Relaxed structures: Pb3Sn2SSe4

One point defect at a time was put into Pb3Sn2SSe4: Pb-on-Sn antisite; Se-on-Pb antisite (next to 6 Se); Pb vacancy (next to 4 S and 2 Se). The perfect cell has 30 atoms. Its lattice was held, and the atoms relaxed.

Pb3Sn2SSe4 (I4/mmm), relaxed in PBEsol (our DFT code):
{"group": "I4/mmm", "cell": {"a": 4.24, "c": 29.995}, "sites": [["Pb", "2a", 0, 0, 0], ["Pb", "4e", 0, 0, 0.2008], ["S", "2b", 0, 0, 0.5], ["Se", "4e", 0, 0, 0.0999], ["Se", "4e", 0, 0, 0.3038], ["Sn", "4e", 0, 0, 0.4033]]}

Pb3Sn2SSe4 (I4/mmm), relaxed in SG4 (VASP):
{"group": "I4/mmm", "cell": {"a": 4.227, "c": 29.908}, "sites": [["Pb", "2a", 0, 0, 0], ["Pb", "4e", 0, 0, 0.2011], ["S", "2b", 0, 0, 0.5], ["Se", "4e", 0, 0, 0.1], ["Se", "4e", 0, 0, 0.3042], ["Sn", "4e", 0, 0, 0.4034]]}

Pb3Sn2SSe4 (I4/mmm), relaxed in r2SCAN+rVV10 (our DFT code):
{"group": "I4/mmm", "cell": {"a": 4.27, "c": 30.194}, "sites": [["Pb", "2a", 0, 0, 0], ["Pb", "4e", 0, 0, 0.2003], ["S", "2b", 0, 0, 0.5], ["Se", "4e", 0, 0, 0.0998], ["Se", "4e", 0, 0, 0.3035], ["Sn", "4e", 0, 0, 0.4029]]}

Pb3Sn2SSe4 (I4/mmm), relaxed in HISS (our DFT code):
{"group": "I4/mmm", "cell": {"a": 4.278, "c": 30.27}, "sites": [["Pb", "2a", 0, 0, 0], ["Pb", "4e", 0, 0, 0.1992], ["S", "2b", 0, 0, 0.5], ["Se", "4e", 0, 0, 0.0998], ["Se", "4e", 0, 0, 0.3029], ["Sn", "4e", 0, 0, 0.4022]]}

Pb3Sn2SSe4 (I4/mmm), relaxed in HSE06 (our DFT code):
{"group": "I4/mmm", "cell": {"a": 4.288, "c": 30.361}, "sites": [["Pb", "2a", 0, 0, 0], ["Pb", "4e", 0, 0, 0.1994], ["S", "2b", 0, 0, 0.5], ["Se", "4e", 0, 0, 0.0998], ["Se", "4e", 0, 0, 0.3031], ["Sn", "4e", 0, 0, 0.4024]]}

Pb3Sn2SSe4 (I4/mmm), relaxed in LDA (CP2K):
{"group": "I4/mmm", "cell": {"a": 4.185, "c": 29.608}, "sites": [["Pb", "2a", 0, 0, 0], ["Pb", "4e", 0, 0, 0.201], ["S", "2b", 0, 0, 0.5], ["Se", "4e", 0, 0, 0.0998], ["Se", "4e", 0, 0, 0.3031], ["Sn", "4e", 0, 0, 0.4032]]}

A neutral Pb-on-Sn antisite in Pb3Sn2SSe4 (I4/mmm), 30-atom cell, relaxed in r2SCAN (our DFT code) (doubtful: the cell, or its vacuum, may be too small for this result):
30
Lattice="4.2968 4.2968 0 4.2968 -8.5936 0 -2.1484 -2.1484 -15.1891" pbc="T T T"
S 0.002 -4.299 -15.016
S 4.295 -4.295 -15.016
S 0 0 -15.043
Sn -0.003 -4.294 -12.323
Sn 4.3 -4.3 -12.323
Sn 0 0 -12.322
Se 2.15 -6.447 -12.152
Se 2.147 -2.147 -12.152
Se 2.148 2.148 -12.164
Pb 2.148 -6.444 -9.204
Pb 2.149 -2.149 -9.204
Pb 2.148 2.148 -9.195
Se 4.295 -4.295 -9.08
Se 0 0 -9.099
Se 4.299 -0.002 -9.08
Pb 4.306 -4.306 -6.127
Pb 0 0 -6.133
Pb 4.288 0.009 -6.127
Se 2.148 2.148 -5.987
Se 2.149 -6.446 -5.907
Se 2.148 -2.148 -5.907
Sn 2.149 -2.149 -3.098
Sn 6.445 -2.148 -3.098
Se 4.262 -4.262 -2.992
Se 0 0 -2.997
Se 4.331 -0.034 -2.992
Pb 2.148 2.148 -3.033
Pb 4.282 -4.283 -0.023
Pb 0 0 -0.02
Pb 4.311 -0.014 -0.023

A neutral Pb-on-Sn antisite in Pb3Sn2SSe4 (I4/mmm), 30-atom cell, relaxed in PBEsol (our DFT code) (doubtful: the cell, or its vacuum, may be too small for this result):
30
Lattice="4.2396 4.2396 0 4.2396 -8.4792 0 -2.1198 -2.1198 -14.9976" pbc="T T T"
S 0.001 -4.24 -14.974
S 4.239 -4.239 -14.974
S 0 0 -14.916
Sn 0.001 -4.24 -12.109
Sn 4.239 -4.239 -12.109
Sn 0 0 -12.097
Se 2.117 -6.356 -11.998
Se 2.123 -2.123 -11.998
Se 2.12 2.12 -12.012
Se 4.237 -4.237 -9.105
Se 0 0 -9.084
Se 4.242 -0.002 -9.105
Pb 2.121 -6.36 -8.979
Pb 2.119 -2.119 -8.979
Pb 2.12 2.12 -9
Pb 4.239 -4.239 -6.037
Pb 0 0 -6.036
Pb 4.24 -0.001 -6.037
Se 2.12 -6.359 -5.875
Se 2.12 -2.12 -5.875
Se 2.12 2.12 -5.935
Se 4.203 -4.203 -2.993
Se 0 0 -2.995
Se 4.276 -0.037 -2.993
Sn 2.115 -2.115 -2.918
Sn 6.364 -2.125 -2.918
Pb 2.12 2.12 -2.913
Pb 4.234 -4.234 0
Pb 0 0 0
Pb 4.245 -0.005 0

A neutral Pb-on-Sn antisite in Pb3Sn2SSe4 (I4/mmm), 30-atom cell, relaxed in SG4 (VASP) (doubtful: the cell, or its vacuum, may be too small for this result):
30
Lattice="4.2265 4.2265 0 4.2265 -8.4531 0 -2.1133 -2.1133 -14.9539" pbc="T T T"
S 0.001 -4.227 -14.928
S 4.226 -4.226 -14.928
S 0 0 -14.867
Sn 0 -4.227 -12.081
Sn 4.226 -4.226 -12.081
Sn 0 0 -12.06
Se 2.111 -6.337 -11.957
Se 2.116 -2.116 -11.957
Se 2.113 2.113 -11.972
Se 4.225 -4.225 -9.091
Se 0 0 -9.069
Se 4.229 -0.002 -9.091
Pb 2.113 2.113 -8.968
Pb 2.113 -6.34 -8.945
Pb 2.113 -2.113 -8.945
Pb 4.226 -4.226 -6.033
Pb 0 0 -6.03
Pb 4.227 -0.001 -6.033
Se 2.113 2.113 -5.909
Se 2.113 -6.34 -5.842
Se 2.113 -2.113 -5.842
Se 4.187 -4.187 -2.991
Se 0 0 -2.994
Se 4.266 -0.04 -2.991
Sn 2.107 -2.107 -2.902
Sn 6.346 -2.12 -2.902
Pb 2.113 2.113 -2.894
Pb 4.222 -4.222 -0.001
Pb 0 0 0
Pb 4.231 -0.005 -0.001

A neutral Pb-on-Sn antisite in Pb3Sn2SSe4 (I4/mmm), 30-atom cell, relaxed in r2SCAN+rVV10 (our DFT code) (doubtful: the cell, or its vacuum, may be too small for this result):
30
Lattice="4.2697 4.2697 0 4.2697 -8.5395 0 -2.1349 -2.1349 -15.0972" pbc="T T T"
S 0.001 -4.27 -14.96
S 4.269 -4.269 -14.96
S 0 0 -14.976
Sn -0.003 -4.267 -12.232
Sn 4.272 -4.272 -12.232
Sn 0 0 -12.215
Se 2.135 -6.405 -12.069
Se 2.135 -2.135 -12.069
Se 2.135 2.135 -12.086
Pb 2.133 -6.403 -9.115
Se 4.268 -4.268 -9.067
Pb 2.137 -2.137 -9.115
Se 0 0 -9.088
Se 4.271 -0.002 -9.067
Pb 2.135 2.135 -9.111
Pb 4.276 -4.276 -6.094
Pb 0 0 -6.098
Pb 4.263 0.007 -6.094
Se 2.135 2.135 -5.958
Se 2.135 -6.405 -5.882
Se 2.134 -2.134 -5.882
Se 4.235 -4.235 -2.987
Sn 2.133 -2.133 -3.041
Sn 6.406 -2.136 -3.041
Se 0 0 -2.996
Se 4.304 -0.035 -2.987
Pb 2.135 2.135 -2.981
Pb 4.259 -4.259 -0.019
Pb 0 0 -0.016
Pb 4.28 -0.01 -0.019

A neutral Pb-on-Sn antisite in Pb3Sn2SSe4 (I4/mmm), 30-atom cell, relaxed in HISS (our DFT code) (doubtful: the cell, or its vacuum, may be too small for this result):
30
Lattice="4.2781 4.2781 0 4.2781 -8.5561 0 -2.139 -2.139 -15.1352" pbc="T T T"
S 0 0 -14.974
S 0.003 -4.281 -14.93
S 4.275 -4.275 -14.93
Sn -0.004 -4.274 -12.277
Sn 4.282 -4.282 -12.277
Sn 0 0 -12.284
Se 2.142 -6.42 -12.132
Se 2.136 -2.136 -12.132
Se 2.139 2.139 -12.145
Pb 2.138 -6.416 -9.191
Pb 2.14 -2.14 -9.191
Pb 2.139 2.139 -9.172
Se 4.276 -4.276 -9.024
Se 0 0 -9.048
Se 4.28 -0.002 -9.024
Pb 4.287 -4.287 -6.089
Pb 0 0 -6.095
Pb 4.269 0.009 -6.089
Se 2.139 2.139 -5.969
Se 2.14 -6.418 -5.88
Se 2.138 -2.138 -5.88
Sn 2.142 -2.142 -3.103
Sn 6.415 -2.137 -3.103
Se 4.25 -4.25 -2.998
Se 0 0 -3.001
Se 4.306 -0.028 -2.998
Pb 2.139 2.139 -3.041
Pb 4.262 -4.262 -0.018
Pb 0 0 -0.013
Pb 4.294 -0.016 -0.018

A neutral Pb-on-Sn antisite in Pb3Sn2SSe4 (I4/mmm), 30-atom cell, relaxed in HSE06 (our DFT code) (doubtful: the cell, or its vacuum, may be too small for this result):
30
Lattice="4.2882 4.2882 0 4.2882 -8.5763 0 -2.1441 -2.1441 -15.1803" pbc="T T T"
S 0.002 -4.29 -15.003
S 4.287 -4.287 -15.003
S 0 0 -15.035
Sn -0.004 -4.284 -12.307
Sn 4.292 -4.292 -12.307
Sn 0 0 -12.305
Se 2.147 -6.435 -12.157
Se 2.141 -2.141 -12.157
Se 2.144 2.144 -12.169
Pb 2.143 -6.431 -9.203
Pb 2.145 -2.145 -9.203
Pb 2.144 2.144 -9.186
Se 4.286 -4.286 -9.07
Se 0 0 -9.098
Se 4.29 -0.002 -9.07
Pb 4.295 -4.295 -6.109
Pb 0 0 -6.118
Pb 4.281 0.007 -6.109
Se 2.144 2.144 -5.989
Se 2.146 -6.434 -5.908
Se 2.142 -2.142 -5.908
Sn 2.145 -2.145 -3.096
Sn 6.432 -2.144 -3.096
Se 4.258 -4.258 -3.007
Se 0 0 -3.011
Se 4.318 -0.03 -3.007
Pb 2.144 2.144 -3.034
Pb 4.274 -4.274 -0.015
Pb 0 0 -0.01
Pb 4.302 -0.014 -0.015

A neutral Pb-on-Sn antisite in Pb3Sn2SSe4 (I4/mmm), 30-atom cell, relaxed in LDA (CP2K) (doubtful: the cell, or its vacuum, may be too small for this result):
30
Lattice="4.1851 4.1851 0 4.1851 -8.3702 0 -2.0926 -2.0926 -14.804" pbc="T T T"
S 0.001 -4.186 -14.75
S 4.184 -4.184 -14.75
S 0 0 -14.718
Sn 0 -4.185 -11.977
Sn 4.185 -4.185 -11.977
Sn 0 0 -11.953
Se 2.091 -6.276 -11.829
Se 2.094 -2.094 -11.829
Se 2.093 2.093 -11.84
Pb 2.092 -6.277 -8.883
Se 4.184 -4.184 -8.939
Pb 2.093 -2.093 -8.883
Se 0 0 -8.928
Se 4.186 -0.001 -8.939
Pb 2.093 2.093 -8.895
Pb 4.187 -4.187 -5.984
Pb 0 0 -5.978
Pb 4.184 0.002 -5.984
Se 2.093 -6.278 -5.796
Se 2.093 -2.093 -5.796
Se 2.093 2.093 -5.849
Se 4.156 -4.156 -2.936
Sn 2.087 -2.087 -2.914
Sn 6.283 -2.098 -2.914
Se 0 0 -2.939
Se 4.215 -0.029 -2.936
Pb 2.093 2.093 -2.9
Pb 4.183 -4.183 -0.016
Pb 0 0 -0.013
Pb 4.187 -0.002 -0.016

A neutral Se-on-Pb antisite (next to 6 Se) in Pb3Sn2SSe4 (I4/mmm), 30-atom cell, relaxed in r2SCAN (our DFT code) (doubtful: the cell, or its vacuum, may be too small for this result):
30
Lattice="4.2968 4.2968 0 4.2968 -8.5936 0 -2.1484 -2.1484 -15.1891" pbc="T T T"
Pb 2.154 -6.451 -15.151
Pb 6.439 -6.439 -15.151
Pb 2.148 -2.148 -15.169
Se 2.167 -6.464 -12.198
Se 6.426 -6.426 -12.198
Sn 0 -4.297 -12.22
Sn 4.292 -4.292 -12.079
Se 2.148 -2.148 -12.086
Sn 0.005 -0.005 -12.079
Se 4.297 0 -9.534
Se 4.278 -8.575 -9.265
Se 4.316 -4.316 -9.265
Pb 2.096 -6.392 -9.067
Pb 2.148 -2.148 -9.125
Pb 2.201 2.096 -9.067
Se 4.297 0 -6.16
Se 1.906 -6.202 -6.101
Se 2.391 1.906 -6.101
Se 2.148 -2.148 -6.029
Pb 4.266 -4.266 -5.948
Pb 0.03 -0.03 -5.948
Se 4.291 -4.291 -3.05
Se 0.006 -0.006 -3.05
Sn 2.148 -2.148 -2.83
Sn 6.378 -2.081 -2.828
Se 4.297 0 -2.827
Sn 2.215 2.081 -2.828
S 2.148 -2.148 -0.186
S 6.427 -6.427 -0.149
S 6.464 -2.167 -0.149

A neutral Se-on-Pb antisite (next to 6 Se) in Pb3Sn2SSe4 (I4/mmm), 30-atom cell, relaxed in PBEsol (our DFT code) (doubtful: the cell, or its vacuum, may be too small for this result):
30
Lattice="4.2396 4.2396 0 4.2396 -8.4792 0 -2.1198 -2.1198 -14.9976" pbc="T T T"
S 4.224 -8.464 -14.99
Pb 2.119 -6.359 -14.989
S 4.255 -4.255 -14.99
Pb 2.12 -2.12 -14.996
Pb 2.121 2.119 -14.989
Sn 0 -4.24 -12.099
Sn 4.234 -4.234 -12.07
Sn 0.006 -0.006 -12.07
Se 2.139 -6.379 -12.01
Se 6.34 -6.34 -12.01
Se 2.12 -2.12 -11.95
Se 4.24 0 -9.38
Se 4.219 -8.459 -9.08
Se 4.26 -4.26 -9.08
Pb 2.083 -6.322 -8.971
Pb 2.12 -2.12 -8.991
Pb 2.157 2.083 -8.971
Se 4.24 0 -6.082
Pb 4.236 -8.476 -5.997
Pb 4.243 -4.243 -5.997
Se 1.889 -6.129 -5.901
Se 2.12 -2.12 -5.894
Se 2.35 1.889 -5.901
Se 4.224 -8.463 -3.006
Se 4.256 -4.256 -3.006
Sn 6.307 -2.068 -2.86
Se 4.24 0 -2.859
Sn 2.172 2.068 -2.86
Sn 2.12 -2.12 -2.836
S 2.12 -2.12 -0.127

A neutral Se-on-Pb antisite (next to 6 Se) in Pb3Sn2SSe4 (I4/mmm), 30-atom cell, relaxed in SG4 (VASP) (doubtful: the cell, or its vacuum, may be too small for this result):
30
Lattice="4.2265 4.2265 0 4.2265 -8.4531 0 -2.1133 -2.1133 -14.9539" pbc="T T T"
S 4.214 -8.44 -14.946
Pb 2.112 -6.339 -14.944
S 4.239 -4.239 -14.946
Pb 2.114 2.112 -14.944
Sn 0 -4.227 -12.084
Se 2.128 -6.355 -11.964
Se 6.325 -6.325 -11.964
Sn 4.223 -4.223 -12.04
Sn 0.003 -0.003 -12.04
Se 2.113 -2.113 -11.915
Se 4.227 0 -9.365
Se 4.207 -8.433 -9.067
Se 4.247 -4.247 -9.067
Pb 2.075 -6.302 -8.93
Pb 2.113 -2.113 -8.945
Pb 2.152 2.075 -8.93
Se 4.227 0 -6.081
Pb 4.21 -8.437 -5.987
Pb 4.243 -4.243 -5.987
Se 1.884 -6.11 -5.866
Se 2.113 -2.113 -5.855
Se 2.343 1.884 -5.866
Se 4.214 -8.44 -2.993
Se 4.239 -4.239 -2.993
Sn 6.293 -2.066 -2.85
Se 4.227 0 -2.876
Sn 2.16 2.066 -2.85
Sn 2.113 -2.113 -2.84
S 2.113 -2.113 -0.123
Pb 4.227 0 -0.004

A neutral Se-on-Pb antisite (next to 6 Se) in Pb3Sn2SSe4 (I4/mmm), 30-atom cell, relaxed in r2SCAN+rVV10 (our DFT code) (doubtful: the cell, or its vacuum, may be too small for this result):
30
Lattice="4.2697 4.2697 0 4.2697 -8.5395 0 -2.1349 -2.1349 -15.0972" pbc="T T T"
Pb 2.137 -6.407 -15.067
Pb 6.403 -6.403 -15.067
Pb 2.135 -2.135 -15.077
Sn 0 -4.27 -12.163
Se 2.155 -6.425 -12.112
Se 6.385 -6.385 -12.112
Sn 4.263 -4.263 -12.036
Se 2.135 -2.135 -12.011
Sn 0.006 -0.006 -12.036
Se 4.27 0 -9.477
Se 4.25 -8.52 -9.192
Se 4.289 -4.289 -9.192
Pb 2.084 -6.354 -9.017
Pb 2.135 -2.135 -9.048
Pb 2.185 2.084 -9.017
Se 4.27 0 -6.13
Se 1.901 -6.171 -6.032
Se 2.135 -2.135 -5.962
Se 2.369 1.901 -6.032
Pb 4.261 -4.261 -5.948
Pb 0.009 -0.009 -5.948
Se 4.269 -8.538 -3.033
Se 4.271 -4.271 -3.033
Sn 2.135 -2.135 -2.833
Sn 6.344 -2.074 -2.824
Se 4.27 0 -2.83
Sn 2.196 2.074 -2.824
S 2.135 -2.135 -0.175
S 6.387 -6.387 -0.115
S 6.422 -2.153 -0.115

A neutral Se-on-Pb antisite (next to 6 Se) in Pb3Sn2SSe4 (I4/mmm), 30-atom cell, relaxed in HSE06 (our DFT code) (doubtful: the cell, or its vacuum, may be too small for this result):
30
Lattice="4.2882 4.2882 0 4.2882 -8.5763 0 -2.1441 -2.1441 -15.1803" pbc="T T T"
Pb 2.144 -2.144 -15.177
Pb 2.152 -6.44 -15.142
Pb 6.424 -6.424 -15.142
Se 2.164 -6.453 -12.191
Se 6.412 -6.412 -12.191
Sn 0 -4.288 -12.21
Sn 4.282 -4.282 -12.071
Se 2.144 -2.144 -12.087
Sn 0.006 -0.006 -12.071
Se 4.288 0 -9.545
Se 4.269 -8.557 -9.26
Se 4.308 -4.308 -9.26
Pb 2.144 -2.144 -9.125
Pb 2.088 -6.376 -9.049
Pb 2.201 2.088 -9.049
Se 4.288 0 -6.167
Se 1.892 -6.18 -6.092
Se 2.397 1.892 -6.092
Pb 4.24 -4.24 -5.951
Se 2.144 -2.144 -6.019
Pb 0.048 -0.048 -5.951
Se 4.282 -4.282 -3.045
Se 0.006 -0.006 -3.045
Sn 2.144 -2.144 -2.811
Sn 6.366 -2.078 -2.827
Se 4.288 0 -2.834
Sn 2.21 2.078 -2.827
S 2.144 -2.144 -0.183
S 6.413 -6.413 -0.147
S 6.451 -2.163 -0.147

A neutral Se-on-Pb antisite (next to 6 Se) in Pb3Sn2SSe4 (I4/mmm), 30-atom cell, relaxed in LDA (CP2K) (doubtful: the cell, or its vacuum, may be too small for this result):
30
Lattice="4.1851 4.1851 0 4.1851 -8.3702 0 -2.0926 -2.0926 -14.804" pbc="T T T"
S 4.171 -8.356 -14.783
Pb 2.093 -6.278 -14.799
S 4.199 -4.199 -14.783
Pb 2.092 2.093 -14.799
Se 2.106 -6.291 -11.853
Se 6.265 -6.265 -11.853
Sn 0 -4.185 -11.922
Sn 4.181 -4.181 -11.935
Sn 0.004 -0.004 -11.935
Se 2.093 -2.093 -11.799
Se 4.185 0 -9.21
Se 4.169 -8.354 -8.941
Pb 2.068 -6.253 -8.857
Se 4.201 -4.201 -8.941
Pb 2.093 -2.093 -8.882
Pb 2.117 2.068 -8.857
Se 4.185 0 -5.979
Pb 4.159 -8.344 -5.937
Pb 4.211 -4.211 -5.937
Se 1.915 -6.1 -5.83
Se 2.093 -2.093 -5.848
Se 2.27 1.915 -5.83
Se 4.175 -8.36 -2.957
Se 4.195 -4.195 -2.957
Sn 2.093 -2.093 -2.807
Sn 6.246 -2.061 -2.846
Se 4.185 0 -2.821
Sn 2.124 2.061 -2.846
S 2.093 -2.093 -0.107
Pb 4.185 0 -0.011

A neutral Pb vacancy (next to 4 S and 2 Se) in Pb3Sn2SSe4 (I4/mmm), 30-atom cell, relaxed in r2SCAN (our DFT code) (doubtful: the cell, or its vacuum, may be too small for this result):
{"group": "Fmmm", "cell": {"a": 6.077, "b": 18.23, "c": 30.378}, "sites": [["Pb", "8h", 0, 0.1633, 0.5], ["Pb", "8i", 0, 0, 0.1959], ["Pb", "16m", 0, 0.1645, 0.2989], ["S", "4b", 0, 0, 0.5], ["S", "8h", 0, 0.1741, 0], ["Se", "8i", 0, 0, 0.0971], ["Se", "8i", 0, 0, 0.3075], ["Se", "16m", 0, 0.1652, 0.4006], ["Se", "16m", 0, 0.1674, 0.1941], ["Sn", "8i", 0, 0, 0.4114], ["Sn", "16m", 0, 0.1621, 0.0918]]}

A neutral Pb vacancy (next to 4 S and 2 Se) in Pb3Sn2SSe4 (I4/mmm), 30-atom cell, relaxed in PBEsol (our DFT code) (doubtful: the cell, or its vacuum, may be too small for this result):
{"group": "Fmmm", "cell": {"a": 5.996, "b": 17.987, "c": 29.995}, "sites": [["Pb", "8h", 0, 0.1626, 0.5], ["Pb", "8i", 0, 0, 0.1969], ["Pb", "16m", 0, 0.1647, 0.2981], ["S", "4b", 0, 0, 0.5], ["S", "8h", 0, 0.174, 0], ["Se", "8i", 0, 0, 0.0975], ["Se", "8i", 0, 0, 0.3071], ["Se", "16m", 0, 0.1666, 0.4], ["Se", "16m", 0, 0.1677, 0.1936], ["Sn", "8i", 0, 0, 0.4105], ["Sn", "16m", 0, 0.1632, 0.0922]]}

A neutral Pb vacancy (next to 4 S and 2 Se) in Pb3Sn2SSe4 (I4/mmm), 30-atom cell, relaxed in SG4 (VASP) (doubtful: the cell, or its vacuum, may be too small for this result):
{"group": "Fmmm", "cell": {"a": 5.977, "b": 17.932, "c": 29.908}, "sites": [["Pb", "8h", 0, 0.1625, 0.5], ["Pb", "8i", 0, 0, 0.1968], ["Pb", "16m", 0, 0.1646, 0.2977], ["S", "4b", 0, 0, 0.5], ["S", "8h", 0, 0.1738, 0], ["Se", "8i", 0, 0, 0.0974], ["Se", "8i", 0, 0, 0.3079], ["Se", "16m", 0, 0.1671, 0.3997], ["Se", "16m", 0, 0.1679, 0.1928], ["Sn", "8i", 0, 0, 0.4103], ["Sn", "16m", 0, 0.1637, 0.0921]]}

A neutral Pb vacancy (next to 4 S and 2 Se) in Pb3Sn2SSe4 (I4/mmm), 30-atom cell, relaxed in r2SCAN+rVV10 (our DFT code) (doubtful: the cell, or its vacuum, may be too small for this result):
{"group": "Fmmm", "cell": {"a": 6.038, "b": 18.115, "c": 30.194}, "sites": [["Pb", "8h", 0, 0.163, 0.5], ["Pb", "8i", 0, 0, 0.1964], ["Pb", "16m", 0, 0.1647, 0.2986], ["S", "4b", 0, 0, 0.5], ["S", "8h", 0, 0.1732, 0], ["Se", "8i", 0, 0, 0.0968], ["Se", "8i", 0, 0, 0.3071], ["Se", "16m", 0, 0.1658, 0.4003], ["Se", "16m", 0, 0.1675, 0.1937], ["Sn", "8i", 0, 0, 0.411], ["Sn", "16m", 0, 0.1624, 0.092]]}

A neutral Pb vacancy (next to 4 S and 2 Se) in Pb3Sn2SSe4 (I4/mmm), 30-atom cell, relaxed in HSE06 (our DFT code) (doubtful: the cell, or its vacuum, may be too small for this result):
{"group": "Fmmm", "cell": {"a": 6.064, "b": 18.193, "c": 30.361}, "sites": [["Pb", "8h", 0, 0.1632, 0.5], ["Pb", "8i", 0, 0, 0.1951], ["Pb", "16m", 0, 0.1646, 0.2993], ["S", "4b", 0, 0, 0.5], ["S", "8h", 0, 0.1747, 0], ["Se", "8i", 0, 0, 0.0976], ["Se", "8i", 0, 0, 0.3101], ["Se", "16m", 0, 0.1659, 0.4005], ["Se", "16m", 0, 0.1675, 0.1934], ["Sn", "8i", 0, 0, 0.4112], ["Sn", "16m", 0, 0.1628, 0.0918]]}

A neutral Pb vacancy (next to 4 S and 2 Se) in Pb3Sn2SSe4 (I4/mmm), 30-atom cell, relaxed in LDA (CP2K) (doubtful: the cell, or its vacuum, may be too small for this result):
{"group": "Fmmm", "cell": {"a": 5.919, "b": 17.756, "c": 29.608}, "sites": [["Pb", "8h", 0, 0.1631, 0.5], ["Pb", "8i", 0, 0, 0.197], ["Pb", "16m", 0, 0.1647, 0.2982], ["S", "4b", 0, 0, 0.5], ["S", "8h", 0, 0.1745, 0], ["Se", "8i", 0, 0, 0.0981], ["Se", "8i", 0, 0, 0.3058], ["Se", "16m", 0, 0.1666, 0.4001], ["Se", "16m", 0, 0.1677, 0.1954], ["Sn", "8i", 0, 0, 0.4101], ["Sn", "16m", 0, 0.1636, 0.0927]]}
